AuAgCu2 (I4/mmm)

This crystal was modelled from PtAgCu2 (I4/mmm) by replacing Pt by Au.

Structure relaxed by r2SCAN in our DFT code. Relaxed separately: PBEsol (our DFT code).

Computing times, on virtual CPUs of a shared AMD EPYC server
Method | k-points | One run
r2SCAN (our DFT code) | 13×13×13 | 34 s on 1 CPU
r2SCAN (VASP) | 13×13×13 | not given
PBEsol (our DFT code) | 13×13×13 | 30 s on 1 CPU
MVS (VASP) | 13×13×13 | not given
r2SCAN+D3(BJ) (our DFT code) | 13×13×13 | 26 s on 1 CPU
HSE06 (our DFT code) | 12×12×12 | 28 s on 12 CPUs
One run is the wall time to compute the 4-atom cell from scratch, at fixed geometry with those k-points, plus any analysis of its bands, orbitals and charges, which differs between methods.

The plasma energy is the unscreened one, from the bands' slopes on the Fermi surface, which was sampled on a fine grid of its own, and not on the k-mesh. It is not the plasmon's energy, which is shifted by transitions between bands. Among metals that have been measured, Drude fits to optical data mostly come within 10% of such values for simple and noble metals. They are up to about 40% lower for transition metals and their compounds, and lower still for strongly correlated ones. The mean over directions is a root mean square. Spin-orbit coupling can matter with Au: in tests on metals with 5d elements, it lowered the plasma energy by 5% typically and 17% at most. The product ρλ of resistivity and mean free path follows from the Fermi surface alone, which was sampled on a fine grid of its own, and not on the k-mesh. It assumes one mean free path λ for all electrons, and gives neither ρ nor λ by itself. The smaller it is, the less resistivity a thin film's or wire's surfaces add. As a guide to real films it is rough: among metals that have been measured, fits to resistivity against thickness match it for some, and are larger for most, at times tenfold. The mean over directions is a harmonic one. Spin-orbit coupling can matter with Au: in tests on W and Pt, it raised ρλ by 10 to 25%.

{"space_group": "I4/mmm (No. 139)", "abc_angstrom": [4.051, 4.051, 7.042], "angles": [90, 90, 90], "sites": [["Cu", "4d", 0, 0.5, 0.25], ["Ag", "2b", 0, 0, 0.5], ["Au", "2a", 0, 0, 0]]}

At 0 K, PBEsol finds an imaginary vibration in a supercell of 500 atoms, which may only come from too few k-points.

Property | r2SCAN | PBEsol
Formation energy (eV/atom) | 0.010 | 0.005
Volume per atom (Å³) | 14.45 | 14.11
Drude plasma energy (mean over directions), in eV | 8.52 | 8.29
Resistivity times mean free path, ρλ (mean over directions), in 10⁻¹⁶ Ω m² | 8.29 | 8.18

It has no band gap in r2SCAN. It has none in HSE06 either.